Crystal record: Li5AgCu4 (Cmmm)

Li5AgCu4 was built from Ag3Cu2 (I4/mmm) by replacing 83.3% of the Ag by Li in an ordered pattern.

How was it computed?
The DFT code relaxed the cell in r2SCAN, with the DFT code's soft PAW datasets, plane waves to 500 eV, Gaussian smearing of 0.1 eV. A copy was also relaxed with PBEsol and the machine-learned potential PET-MAD-S 1.6.

Computing times, on virtual CPUs of a shared AMD EPYC server
Method | k-points | One run
r2SCAN | 8×8×8 | 1.9 min on 1 CPU
PBEsol | 8×8×8 | 79 s on 1 CPU
r2SCAN+SOC | 8×8×8 | 85 s on 4 CPUs
PET-MAD-S 1.6 | n/a | under 1 s on 1 CPU
One run is the wall time to compute the 10-atom cell from scratch, at fixed geometry with those k-points, plus any analysis of its bands, orbitals and charges, which differs between methods.

The density of states is a broadened average over interpolated bands, and can be 20% or more from the value at the Fermi level itself.

Where are the atoms?
The crystal is orthorhombic, Cmmm (No. 65), with a = 3.737 Å, b = 19.660 Å, c = 3.737 Å. Its sites are Cu 4i (0, 0.2082, 0), 4j (0, 0.2915, 1/2); Li 2a (0, 0, 0), 4i (0, 0.3865, 0), 4j (0, 0.1136, 1/2); Ag 2c (0, 1/2, 1/2).

What does the calculation predict?
Property | r2SCAN | PBEsol | PET-MAD-S 1.6
Formation energy (eV/atom) | −0.016 | −0.029 | −0.021
Volume per atom (Å³) | 13.73 | 13.42 | 13.67
Bulk modulus (GPa) | n/a | 47 | 42
Density of states within 0.4 eV of E_F (states/eV per atom) | 0.30 | 0.32 | n/a

It has no band gap in r2SCAN.

What is known of its stability?
At 0 K, r2SCAN finds no imaginary vibration at the zone centre.